Relaxed structures: ScCu2InO4

Biaxial strain was applied to ScCu2InO4 in the (0001) plane. Positive strain is tensile. The atoms and the rest of the lattice relaxed, so that the only stress is the imposed one.

ScCu2InO4 (P-3m1), relaxed in PBEsol:
{"group": "P-3m1", "cell": {"a": 3.253, "c": 11.411}, "sites": [["Cu", "2d", "1/3", "2/3", 0.2552], ["In", "1a", 0, 0, 0], ["O", "2d", "1/3", "2/3", 0.0953], ["O", "2d", "1/3", "2/3", 0.4135], ["Sc", "1b", 0, 0, 0.5]]}

ScCu2InO4 (P-3m1), -1% biaxial strain in the (0001) plane, relaxed in PBEsol:
{"group": "P-3m1", "cell": {"a": 3.22, "c": 11.479}, "sites": [["Cu", "2d", "1/3", "2/3", 0.2553], ["In", "1a", 0, 0, 0], ["O", "2d", "1/3", "2/3", 0.0962], ["O", "2d", "1/3", "2/3", 0.4127], ["Sc", "1b", 0, 0, 0.5]]}

ScCu2InO4 (P-3m1), +1% biaxial strain in the (0001) plane, relaxed in PBEsol:
{"group": "P-3m1", "cell": {"a": 3.285, "c": 11.343}, "sites": [["Cu", "2d", "1/3", "2/3", 0.2552], ["In", "1a", 0, 0, 0], ["O", "2d", "1/3", "2/3", 0.0944], ["O", "2d", "1/3", "2/3", 0.4142], ["Sc", "1b", 0, 0, 0.5]]}

ScCu2InO4 (P-3m1), +2% biaxial strain in the (0001) plane, relaxed in PBEsol:
{"group": "P-3m1", "cell": {"a": 3.318, "c": 11.275}, "sites": [["Cu", "2d", "1/3", "2/3", 0.2551], ["In", "1a", 0, 0, 0], ["O", "2d", "1/3", "2/3", 0.0935], ["O", "2d", "1/3", "2/3", 0.4149], ["Sc", "1b", 0, 0, 0.5]]}

ScCu2InO4 (P-3m1), +2% biaxial strain in the (0001) plane, other dimensions held, relaxed in PBEsol:
{"group": "P-3m1", "cell": {"a": 3.318, "c": 11.411}, "sites": [["Cu", "2d", "1/3", "2/3", 0.2551], ["In", "1a", 0, 0, 0], ["O", "2d", "1/3", "2/3", 0.0942], ["O", "2d", "1/3", "2/3", 0.4143], ["Sc", "1b", 0, 0, 0.5]]}
